Relaxed structures: Ta3NbO10

Biaxial strain was applied to Ta3NbO10 in the (100) plane. Positive strain is tensile. Indices refer to the conventional cell of the ordered crystal (Pm). The atoms and the rest of the lattice relaxed, so that the only stress is the imposed one.

Ta3NbO10 (Pm), +1.5% biaxial strain in the (100) plane, relaxed in PBEsol (VASP):
{"group": "Pm", "cell": {"a": 3.802, "b": 3.919, "c": 13.214, "beta": 90.03}, "sites": [["Nb", "1a", 0.7492, 0, 0.3937], ["O", "1a", 0.2488, 0, 0.4367], ["O", "1a", 0.25, 0, 0.75], ["O", "1a", 0.2511, 0, 0.0634], ["O", "1a", 0.7491, 0, 0.5639], ["O", "1a", 0.7502, 0, 0.2502], ["O", "1a", 0.7509, 0, 0.9371], ["O", "1b", 0.2489, 0.5, 0.6032], ["O", "1b", 0.251, 0.5, 0.8972], ["O", "1b", 0.7482, 0.5, 0.3972], ["O", "1b", 0.7516, 0.5, 0.1044], ["Ta", "1a", 0.2492, 0, 0.6044], ["Ta", "1a", 0.2507, 0, 0.8939], ["Ta", "1a", 0.751, 0, 0.1046]]}

Ta3NbO10 (Pm), +3% biaxial strain in the (100) plane, relaxed in PBEsol (VASP):
{"group": "Pm", "cell": {"a": 3.763, "b": 3.977, "c": 13.409, "beta": 90.03}, "sites": [["Nb", "1a", 0.7497, 0, 0.3923], ["O", "1a", 0.2497, 0, 0.4377], ["O", "1a", 0.25, 0, 0.7501], ["O", "1a", 0.2503, 0, 0.0624], ["O", "1a", 0.7499, 0, 0.5631], ["O", "1a", 0.75, 0, 0.9381], ["O", "1a", 0.7501, 0, 0.2501], ["O", "1b", 0.2499, 0.5, 0.8948], ["O", "1b", 0.2501, 0.5, 0.6054], ["O", "1b", 0.7495, 0.5, 0.3946], ["O", "1b", 0.7504, 0.5, 0.1062], ["Ta", "1a", 0.25, 0, 0.6062], ["Ta", "1a", 0.25, 0, 0.8926], ["Ta", "1a", 0.7503, 0, 0.1062]]}

Ta3NbO10 (Pm), +4.5% biaxial strain in the (100) plane, relaxed in PBEsol (VASP):
{"group": "Pm", "cell": {"a": 3.725, "b": 4.035, "c": 13.604, "beta": 90.05}, "sites": [["Nb", "1a", 0.7497, 0, 0.3908], ["O", "1a", 0.2497, 0, 0.438], ["O", "1a", 0.25, 0, 0.7502], ["O", "1a", 0.2502, 0, 0.062], ["O", "1a", 0.7499, 0, 0.9385], ["O", "1a", 0.7501, 0, 0.5629], ["O", "1a", 0.7501, 0, 0.25], ["O", "1b", 0.2497, 0.5, 0.8928], ["O", "1b", 0.2503, 0.5, 0.6075], ["O", "1b", 0.7495, 0.5, 0.3923], ["O", "1b", 0.7505, 0.5, 0.1079], ["Ta", "1a", 0.2499, 0, 0.8912], ["Ta", "1a", 0.2501, 0, 0.6081], ["Ta", "1a", 0.7503, 0, 0.1078]]}

Ta3NbO10 (Pm), +4.5% biaxial strain in the (100) plane, other dimensions held, relaxed in PBEsol (VASP):
{"group": "Pm", "cell": {"a": 3.842, "b": 4.035, "c": 13.604, "beta": 90.24}, "sites": [["Nb", "1a", 0.7498, 0, 0.3917], ["O", "1a", 0.2486, 0, 0.4369], ["O", "1a", 0.25, 0, 0.7504], ["O", "1a", 0.2511, 0, 0.0638], ["O", "1a", 0.7495, 0, 0.9372], ["O", "1a", 0.7502, 0, 0.5651], ["O", "1a", 0.7508, 0, 0.25], ["O", "1b", 0.2486, 0.5, 0.8949], ["O", "1b", 0.2511, 0.5, 0.6055], ["O", "1b", 0.7475, 0.5, 0.3942], ["O", "1b", 0.7519, 0.5, 0.1058], ["Ta", "1a", 0.2495, 0, 0.8923], ["Ta", "1a", 0.2503, 0, 0.6063], ["Ta", "1a", 0.7511, 0, 0.1058]]}
